Crystal record: TiVNb2N2 (Imm2)

This crystal was built from TiVMo2N2 (Imm2; itself made from Ti2N by substitution) by replacing Mo by Nb.

We optimised the atoms and lattice with plane-wave r2SCAN, keeping the symmetry. For comparison we relaxed it with the hybrid HSE06.

Computing times, on virtual CPUs of a shared AMD EPYC server
Method | k-points | One run
r2SCAN | 11×11×11 | 95 s on 1 CPU
r2SCAN+SOC | 11×11×11 | 2.6 min on 2 CPUs
HSE06 | 9×9×9 | 80 s on 6 CPUs
PBEsol+DMFT (w2dynamics) | 10×10×10 | not given
One run is the wall time to compute the 6-atom cell from scratch, at fixed geometry with those k-points, plus any analysis of its bands, orbitals and charges, which differs between methods. DMFT's k-points and times are for primitive cells, which can have fewer atoms, and one run covers its bands and all the iterations of its loop.

The plasma energy is the unscreened one, from the bands' slopes on the Fermi surface, which was sampled on a fine grid of its own, and not on the k-mesh. It is not the plasmon's energy, which is shifted by transitions between bands. Among metals that have been measured, Drude fits to optical data mostly come within 10% of such values for simple and noble metals. They are up to about 40% lower for transition metals and their compounds, and lower still for strongly correlated ones. The mean over directions is a root mean square. The product ρλ of resistivity and mean free path follows from the Fermi surface alone, which was sampled on a fine grid of its own, and not on the k-mesh. It assumes one mean free path λ for all electrons, and gives neither ρ nor λ by itself. The smaller it is, the less resistivity a thin film's or wire's surfaces add. As a guide to real films it is rough: among metals that have been measured, fits to resistivity against thickness match it for some, and are larger for most, at times tenfold. The mean over directions is a harmonic one. HSE06 tends to make a metal's bands too wide and its moments too large, so a GGA is often nearer to measurement.

The crystal is orthorhombic, Imm2 (No. 44), with a = 4.116 Å, b = 4.331 Å, c = 8.631 Å. Its sites are N 2b (0, 1/2, 0.246), 2a (0, 0, 0.006); Ti 2b (0, 1/2, 0.007); V 2b (0, 1/2, 0.479); Nb 2a (0, 0, 0.245), 2a (0, 0, 0.767).

Property | Method and value
Formation energy (eV/atom) | r2SCAN gives −1.016, HSE06 gives −0.996
Volume per atom (Å³) | r2SCAN gives 12.82, HSE06 gives 12.66
Drude plasma energy (mean over directions), in eV | r2SCAN gives 3.35
Resistivity times mean free path, ρλ (mean over directions), in 10⁻¹⁶ Ω m² | r2SCAN gives 13.7

It has no band gap in r2SCAN, and the states at the Fermi level are mainly Nb d, V d and Ti d. It has none in HSE06 either. Dynamical mean-field theory (PBEsol+DMFT in w2dynamics; U = 3.1 eV and J = 0.48 eV on Nb d; U = 4.6 eV and J = 0.57 eV on Ti d; U = 5.8 eV and J = 0.64 eV on V d; a static U of 6 eV on N p) describes the paramagnet at 600 K. Such results depend on U and J, and some true Mott insulators stay metals. The paramagnet is a Fermi liquid. It has a mass enhancement of 1.3 and no large unscreened d moment.

At 0 K, PBEsol in a DFT program finds an imaginary vibration in a supercell of 384 atoms, which may only come from too few k-points.